Relaxed structures: TaFeGe

In TaFeGe, the spins of the Fe atoms were started parallel, alternating in sign from one plane of Fe to the next, or absent. Indices refer to the conventional cell of the ordered crystal (P-62m). The atoms, the lattice and the sizes of the moments relaxed in each state.

TaFeGe (P-62m), spins ferromagnetic, relaxed in PBEsol (GPAW):
{"group": "P-62m", "cell": {"a": 6.189, "c": 3.745}, "sites": [["Fe", "3g", 0, 0.2401, 0.5], ["Ge", "1a", 0, 0, 0], ["Ge", "2d", "1/3", "2/3", 0.5], ["Ta", "3f", 0, 0.5758, 0]]}

TaFeGe (P-62m), spins alternating (0001) planes, relaxed in PBEsol (GPAW):
{"group": "P-62m", "cell": {"a": 6.343, "c": 3.615}, "sites": [["Fe", "3g", 0, 0.7514, 0.5], ["Ge", "1a", 0, 0, 0], ["Ge", "2d", "1/3", "2/3", 0.5], ["Ta", "3f", 0, 0.4163, 0]]}

TaFeGe (P-62m), no spin, relaxed in PBEsol (GPAW):
{"group": "P-62m", "cell": {"a": 6.19, "c": 3.745}, "sites": [["Fe", "3g", 0, 0.2401, 0.5], ["Ge", "1a", 0, 0, 0], ["Ge", "2d", "1/3", "2/3", 0.5], ["Ta", "3f", 0, 0.5759, 0]]}
